Relaxed structures: K2N2Cl

In K2N2Cl, a fraction x of the K atoms was replaced by Na. Every composition used one cell of 10 atoms with 4 of these sites, and the atoms and the lattice relaxed.

K2N2Cl (C2/m), relaxed in vdW-DF3-opt2 (Quantum ESPRESSO):
{"group": "C2/m", "cell": {"a": 7.387, "b": 4.177, "c": 7.975, "beta": 112.72}, "sites": [["Cl", "2a", 0, 0, 0], ["K", "4i", 0.2279, 0, 0.7464], ["N", "4i", 0.0495, 0.5, 0.457]]}

K2N2Cl (C2/m), relaxed in HSE06 (our DFT code):
{"group": "C2/m", "cell": {"a": 7.607, "b": 4.275, "c": 8.068, "beta": 112.32}, "sites": [["Cl", "2a", 0, 0, 0], ["K", "4i", 0.2321, 0, 0.7461], ["N", "4i", 0.0468, 0.5, 0.458]]}

K2N2Cl (C2/m), relaxed in HSE12s (our DFT code):
{"group": "C2/m", "cell": {"a": 7.577, "b": 4.268, "c": 8.028, "beta": 112.37}, "sites": [["Cl", "2a", 0, 0, 0], ["K", "4i", 0.2321, 0, 0.7459], ["N", "4i", 0.0466, 0.5, 0.4582]]}

K2N2Cl (C2/m), relaxed in LDA (CP2K):
{"group": "C2/m", "cell": {"a": 7.217, "b": 4.079, "c": 7.794, "beta": 112.87}, "sites": [["Cl", "2a", 0, 0, 0], ["K", "4i", 0.2261, 0, 0.7448], ["N", "4i", 0.0512, 0.5, 0.4568]]}

K3NaN4Cl2 (Cm), relaxed in PBEsol (our DFT code):
{"group": "Cm", "cell": {"a": 14.537, "b": 4.083, "c": 7.24, "beta": 95.42}, "sites": [["Cl", "2a", 0.0047, 0.5, 0.5187], ["Cl", "2a", 0.0113, 0, 0.9872], ["K", "2a", 0.129, 0, 0.3566], ["K", "2a", 0.3684, 0.5, 0.6421], ["K", "2a", 0.3795, 0, 0.1459], ["N", "2a", 0.2212, 0, 0.6956], ["N", "2a", 0.2271, 0.5, 0.1543], ["N", "2a", 0.2679, 0, 0.8362], ["N", "2a", 0.2703, 0.5, 0.3], ["Na", "2a", 0.1207, 0.5, 0.8633]]}

K3NaN4Cl2 (Cm), relaxed in HSE06 (our DFT code):
{"group": "Cm", "cell": {"a": 14.72, "b": 4.155, "c": 7.398, "beta": 95.76}, "sites": [["Cl", "2a", 0.4882, 0.5, 0.0127], ["Cl", "2a", 0.495, 0, 0.4817], ["K", "2a", 0.1219, 0.5, 0.8554], ["K", "2a", 0.1314, 0, 0.3608], ["K", "2a", 0.3703, 0.5, 0.6417], ["N", "2a", 0.2307, 0, 0.7019], ["N", "2a", 0.2319, 0.5, 0.167], ["N", "2a", 0.2732, 0, 0.843], ["N", "2a", 0.2774, 0.5, 0.3031], ["Na", "2a", 0.38, 0, 0.1327]]}

K3NaN4Cl2 (Cm), relaxed in LDA (CP2K):
{"group": "Cm", "cell": {"a": 14.224, "b": 3.955, "c": 7.03, "beta": 94.8}, "sites": [["Cl", "2a", 0.4887, 0.5, 0.0141], ["Cl", "2a", 0.4957, 0, 0.4816], ["K", "2a", 0.1202, 0.5, 0.8514], ["K", "2a", 0.1333, 0, 0.3543], ["K", "2a", 0.3701, 0.5, 0.6466], ["N", "2a", 0.2291, 0, 0.6978], ["N", "2a", 0.2322, 0.5, 0.1593], ["N", "2a", 0.2723, 0, 0.8492], ["N", "2a", 0.2805, 0.5, 0.3037], ["Na", "2a", 0.3779, 0, 0.1421]]}

KNaN2Cl (C2/m), relaxed in PBEsol (our DFT code):
{"group": "C2/m", "cell": {"a": 14.281, "b": 3.963, "c": 7.004, "beta": 95.07}, "sites": [["Cl", "2a", 0, 0, 0], ["Cl", "2d", 0, 0.5, 0.5], ["K", "4i", 0.135, 0, 0.3564], ["N", "4i", 0.2205, 0, 0.72], ["N", "4i", 0.2311, 0.5, 0.1352], ["Na", "4i", 0.1154, 0.5, 0.8553]]}

KNaN2Cl (C2/m), relaxed in vdW-DF3-opt2 (Quantum ESPRESSO):
{"group": "C2/m", "cell": {"a": 14.261, "b": 3.952, "c": 7.005, "beta": 94.8}, "sites": [["Cl", "2a", 0, 0, 0], ["Cl", "2d", 0, 0.5, 0.5], ["K", "4i", 0.1356, 0, 0.355], ["N", "4i", 0.2196, 0, 0.7208], ["N", "4i", 0.2309, 0.5, 0.1347], ["Na", "4i", 0.1151, 0.5, 0.8533]]}

KNaN2Cl (C2/m), relaxed in HSE06 (our DFT code):
{"group": "C2/m", "cell": {"a": 14.422, "b": 4.035, "c": 7.131, "beta": 95.15}, "sites": [["Cl", "2a", 0, 0, 0], ["Cl", "2d", 0, 0.5, 0.5], ["K", "4i", 0.1353, 0, 0.3591], ["N", "4i", 0.2215, 0, 0.7235], ["N", "4i", 0.2304, 0.5, 0.1372], ["Na", "4i", 0.1159, 0.5, 0.857]]}

KNaN2Cl (C2/m), relaxed in HSE12s (our DFT code):
{"group": "C2/m", "cell": {"a": 14.372, "b": 4.035, "c": 7.096, "beta": 95.12}, "sites": [["Cl", "2a", 0, 0, 0], ["Cl", "2d", 0, 0.5, 0.5], ["K", "4i", 0.1352, 0, 0.3599], ["N", "4i", 0.2222, 0, 0.7226], ["N", "4i", 0.2298, 0.5, 0.1388], ["Na", "4i", 0.1159, 0.5, 0.8571]]}

KNaN2Cl (C2/m), relaxed in LDA (CP2K):
{"group": "C2/m", "cell": {"a": 13.995, "b": 3.846, "c": 6.792, "beta": 94.35}, "sites": [["Cl", "2a", 0, 0, 0], ["Cl", "2d", 0, 0.5, 0.5], ["K", "4i", 0.1366, 0, 0.3528], ["N", "4i", 0.2192, 0, 0.7196], ["N", "4i", 0.2313, 0.5, 0.1311], ["Na", "4i", 0.1151, 0.5, 0.8503]]}

KNa3N4Cl2 (Cm), relaxed in PBEsol (our DFT code):
{"group": "Cm", "cell": {"a": 13.862, "b": 3.849, "c": 6.874, "beta": 95.42}, "sites": [["Cl", "2a", 0.4879, 0, 0.5116], ["Cl", "2a", 0.4952, 0.5, 0.9834], ["K", "2a", 0.1288, 0, 0.3563], ["N", "2a", 0.2285, 0, 0.7033], ["N", "2a", 0.2318, 0.5, 0.1533], ["N", "2a", 0.2764, 0, 0.8538], ["N", "2a", 0.2823, 0.5, 0.3014], ["Na", "2a", 0.1198, 0.5, 0.8576], ["Na", "2a", 0.3676, 0.5, 0.6339], ["Na", "2a", 0.3816, 0, 0.1455]]}

KNa3N4Cl2 (Cm), relaxed in HSE06 (our DFT code):
{"group": "Cm", "cell": {"a": 13.968, "b": 3.908, "c": 6.986, "beta": 95.35}, "sites": [["Cl", "2a", 0.4873, 0, 0.5117], ["Cl", "2a", 0.4956, 0.5, 0.9846], ["K", "2a", 0.1297, 0, 0.3585], ["N", "2a", 0.2299, 0, 0.7056], ["N", "2a", 0.2321, 0.5, 0.1545], ["N", "2a", 0.2768, 0, 0.8515], ["N", "2a", 0.2807, 0.5, 0.2992], ["Na", "2a", 0.1202, 0.5, 0.8603], ["Na", "2a", 0.3677, 0.5, 0.6304], ["Na", "2a", 0.38, 0, 0.1437]]}

KNa3N4Cl2 (Cm), relaxed in LDA (CP2K):
{"group": "Cm", "cell": {"a": 13.583, "b": 3.736, "c": 6.686, "beta": 94.81}, "sites": [["Cl", "2a", 0.005, 0, 0.0172], ["Cl", "2a", 0.0121, 0.5, 0.4863], ["K", "2a", 0.3702, 0.5, 0.6465], ["N", "2a", 0.2165, 0, 0.6999], ["N", "2a", 0.223, 0.5, 0.1423], ["N", "2a", 0.2681, 0, 0.8522], ["N", "2a", 0.2722, 0.5, 0.2973], ["Na", "2a", 0.1177, 0.5, 0.8502], ["Na", "2a", 0.1355, 0, 0.3618], ["Na", "2a", 0.3796, 0, 0.1461]]}

Na2N2Cl (C2/m), relaxed in r2SCAN (our DFT code):
{"group": "C2/m", "cell": {"a": 6.68, "b": 3.748, "c": 7.229, "beta": 112.67}, "sites": [["Cl", "2a", 0, 0, 0], ["N", "4i", 0.0499, 0.5, 0.4485], ["Na", "4i", 0.2309, 0, 0.7483]]}

Na2N2Cl (C2/m), relaxed in PBEsol (our DFT code):
{"group": "C2/m", "cell": {"a": 6.655, "b": 3.745, "c": 7.247, "beta": 112.26}, "sites": [["Cl", "2a", 0, 0, 0], ["N", "4i", 0.0506, 0.5, 0.4485], ["Na", "4i", 0.2322, 0, 0.7496]]}

Na2N2Cl (C2/m), relaxed in vdW-DF3-opt2 (Quantum ESPRESSO):
{"group": "C2/m", "cell": {"a": 6.66, "b": 3.752, "c": 7.276, "beta": 112.57}, "sites": [["Cl", "2a", 0, 0, 0], ["N", "4i", 0.0499, 0.5, 0.4476], ["Na", "4i", 0.2307, 0, 0.7498]]}

Na2N2Cl (C2/m), relaxed in HSE06 (our DFT code):
{"group": "C2/m", "cell": {"a": 6.75, "b": 3.785, "c": 7.302, "beta": 112.51}, "sites": [["Cl", "2a", 0, 0, 0], ["N", "4i", 0.0496, 0.5, 0.45], ["Na", "4i", 0.2337, 0, 0.7479]]}

Na2N2Cl (C2/m), relaxed in HSE12s (our DFT code):
{"group": "C2/m", "cell": {"a": 6.737, "b": 3.77, "c": 7.269, "beta": 112.44}, "sites": [["Cl", "2a", 0, 0, 0], ["N", "4i", 0.0493, 0.5, 0.4501], ["Na", "4i", 0.234, 0, 0.7476]]}

Na2N2Cl (C2/m), relaxed in LDA (CP2K):
{"group": "C2/m", "cell": {"a": 6.47, "b": 3.642, "c": 7.14, "beta": 112.62}, "sites": [["Cl", "2a", 0, 0, 0], ["N", "4i", 0.0518, 0.5, 0.447], ["Na", "4i", 0.2278, 0, 0.7487]]}
